Relaxed structures: SrHgO2

Films of SrHgO2 were cut with (10-10) or (11-20) faces. Each has the bulk's composition, and bare surfaces. The in-plane lattice was held at the bulk's, and all atoms relaxed.

The (10-10) surface of SrHgO2 (R-3m), 11.0 Å film, relaxed in r2SCAN (VASP):
40
Lattice="3.8402 0 0 0 19.1755 0 0 0 22.9169" pbc="T T F"
O 0.64 4.838 6.316
Hg 0.64 2.87 6.638
Sr 0.64 12.54 6.677
O 0.64 0.965 7.035
Sr 2.56 5.915 7.225
O 2.56 13.645 7.3
Hg 2.56 15.556 8.04
O 0.64 7.429 8.102
Hg 0.64 9.358 8.445
O 0.64 11.381 8.686
O 2.56 17.281 8.917
Sr 0.64 18.966 9.051
O 2.56 4.992 9.493
Hg 2.56 3.012 9.78
Sr 2.56 12.586 9.894
O 2.56 1.055 10.145
Sr 0.64 6.295 10.509
O 0.64 13.951 10.717
Hg 0.64 15.96 11.108
O 2.56 7.702 11.295
O 0.64 17.865 11.622
Hg 2.56 9.607 11.809
O 2.56 11.616 12.2
Sr 2.56 0.097 12.408
O 0.64 5.336 12.772
Sr 0.64 12.981 13.023
Hg 0.64 3.38 13.137
O 0.64 1.399 13.424
Sr 2.56 6.602 13.865
O 0.64 8.287 14
O 2.56 14.186 14.231
Hg 2.56 16.209 14.471
O 2.56 18.138 14.815
Hg 0.64 10.012 14.876
O 0.64 11.922 15.617
Sr 0.64 0.477 15.692
O 2.56 5.427 15.882
Sr 2.56 13.027 16.24
Hg 2.56 3.522 16.278
O 2.56 1.554 16.601

The (10-10) surface of SrHgO2 (R-3m), 11.0 Å film, relaxed in PBEsol (Quantum ESPRESSO):
40
Lattice="3.817 0 0 0 18.9121 0 0 0 22.9169" pbc="T T F"
O 0.636 4.8 6.415
Hg 0.636 2.849 6.676
Sr 0.636 12.367 6.694
O 0.636 0.954 6.983
Sr 2.545 5.851 7.321
O 2.545 13.457 7.307
Hg 2.545 15.355 8.005
O 0.636 7.338 8.193
Hg 0.636 9.251 8.481
O 0.636 11.249 8.699
O 2.545 17.08 8.82
Sr 0.636 18.714 8.997
O 2.545 4.945 9.567
Hg 2.545 2.983 9.799
Sr 2.545 12.432 9.896
O 2.545 1.042 10.095
Sr 0.636 6.22 10.582
O 0.636 13.752 10.745
Hg 0.636 15.738 11.087
O 2.545 7.584 11.384
O 0.636 17.632 11.533
Hg 2.545 9.478 11.83
O 2.545 11.464 12.172
Sr 2.545 0.084 12.334
O 0.636 5.262 12.822
Sr 0.636 12.784 13.021
Hg 0.636 3.321 13.118
O 0.636 1.359 13.35
Sr 2.545 6.502 13.92
O 0.636 8.136 14.096
O 2.545 13.967 14.218
Hg 2.545 15.965 14.435
O 2.545 17.879 14.723
Hg 0.636 9.861 14.912
Sr 0.636 0.453 15.595
O 0.636 11.759 15.61
O 2.545 5.35 15.934
Hg 2.545 3.455 16.241
Sr 2.545 12.849 16.223
O 2.545 1.504 16.502

The (11-20) surface of SrHgO2 (R-3m), 11.5 Å film, relaxed in r2SCAN (VASP):
24
Lattice="6.7654 0.0163 0 -2.195 6.2788 0 0 0 22.5425" pbc="T T F"
O 1.232 0.223 6.598
Hg 3.017 1.055 6.601
O 4.802 1.887 6.598
Sr -1.463 4.186 6.638
Sr -0.366 1.046 8.312
O 0.05 3.538 8.4
Hg 1.919 4.194 8.424
O 3.789 4.85 8.4
O 1.143 0.401 10.298
Hg 3.017 1.055 10.291
O 4.891 1.708 10.298
Sr -1.463 4.186 10.357
Sr -0.366 1.046 12.186
O 0.045 3.541 12.244
O 3.794 4.847 12.244
Hg 1.919 4.194 12.251
O 1.148 0.399 14.143
Hg 3.017 1.055 14.118
O 4.886 1.71 14.143
Sr -1.463 4.186 14.231
Sr -0.366 1.046 15.905
O 0.134 3.362 15.945
Hg 1.919 4.194 15.942
O 3.705 5.026 15.945

The (11-20) surface of SrHgO2 (R-3m), 11.5 Å film, relaxed in PBEsol (Quantum ESPRESSO):
24
Lattice="6.6781 0 0 -2.1817 6.2409 0 0 0 22.5425" pbc="T T F"
O 1.213 0.215 6.618
Hg 2.975 1.04 6.619
O 4.738 1.866 6.618
Sr -1.454 4.161 6.675
Sr -0.364 1.04 8.319
O 0.038 3.512 8.416
Hg 1.885 4.161 8.434
O 3.732 4.809 8.416
O 1.123 0.395 10.3
Hg 2.975 1.04 10.292
O 4.828 1.686 10.3
Sr -1.454 4.161 10.367
Sr -0.364 1.04 12.176
O 0.032 3.515 12.243
O 3.737 4.806 12.243
Hg 1.885 4.161 12.251
O 1.128 0.391 14.126
Hg 2.975 1.04 14.108
O 4.822 1.689 14.126
Sr -1.454 4.161 14.223
Sr -0.364 1.04 15.867
O 0.122 3.335 15.925
Hg 1.885 4.161 15.923
O 3.648 4.986 15.925
